Relaxed structures: CoFe

Biaxial strain was applied to CoFe in the (0001) plane. Positive strain is tensile. The atoms and the rest of the lattice relaxed, so that the only stress is the imposed one.

CoFe (P-6m2), spin-polarized, relaxed in PBE (VASP):
{"group": "P-6m2", "cell": {"a": 2.499, "c": 4.2}, "sites": [["Co", "1f", "2/3", "1/3", 0.5], ["Fe", "1a", 0, 0, 0]]}

CoFe (P-6m2), -0.5% biaxial strain in the (0001) plane, spin-polarized, relaxed in PBE (VASP):
{"group": "P-6m2", "cell": {"a": 2.487, "c": 4.218}, "sites": [["Co", "1f", "2/3", "1/3", 0.5], ["Fe", "1a", 0, 0, 0]]}

CoFe (P-6m2), -0.5% biaxial strain in the (0001) plane, spin-polarized, relaxed in r2SCAN (VASP):
{"group": "P-6m2", "cell": {"a": 2.467, "c": 4.324}, "sites": [["Co", "1f", "2/3", "1/3", 0.5], ["Fe", "1a", 0, 0, 0]]}

CoFe (P-6m2), -1% biaxial strain in the (0001) plane, spin-polarized, relaxed in PBE (VASP):
{"group": "P-6m2", "cell": {"a": 2.474, "c": 4.234}, "sites": [["Co", "1f", "2/3", "1/3", 0.5], ["Fe", "1a", 0, 0, 0]]}

CoFe (P-6m2), -1% biaxial strain in the (0001) plane, spin-polarized, relaxed in r2SCAN (VASP):
{"group": "P-6m2", "cell": {"a": 2.454, "c": 4.335}, "sites": [["Co", "1f", "2/3", "1/3", 0.5], ["Fe", "1a", 0, 0, 0]]}

CoFe (P-6m2), -1.5% biaxial strain in the (0001) plane, spin-polarized, relaxed in PBE (VASP):
{"group": "P-6m2", "cell": {"a": 2.462, "c": 4.248}, "sites": [["Co", "1f", "2/3", "1/3", 0.5], ["Fe", "1a", 0, 0, 0]]}

CoFe (P-6m2), -1.5% biaxial strain in the (0001) plane, spin-polarized, relaxed in r2SCAN (VASP):
{"group": "P-6m2", "cell": {"a": 2.442, "c": 4.345}, "sites": [["Co", "1f", "2/3", "1/3", 0.5], ["Fe", "1a", 0, 0, 0]]}

CoFe (P-6m2), -1.5% biaxial strain in the (0001) plane, other dimensions held, spin-polarized, relaxed in PBE (VASP):
{"group": "P-6m2", "cell": {"a": 2.462, "c": 4.2}, "sites": [["Co", "1f", "2/3", "1/3", 0.5], ["Fe", "1a", 0, 0, 0]]}

CoFe (P-6m2), -1.5% biaxial strain in the (0001) plane, other dimensions held, spin-polarized, relaxed in r2SCAN (VASP):
{"group": "P-6m2", "cell": {"a": 2.442, "c": 4.313}, "sites": [["Co", "1f", "2/3", "1/3", 0.5], ["Fe", "1a", 0, 0, 0]]}
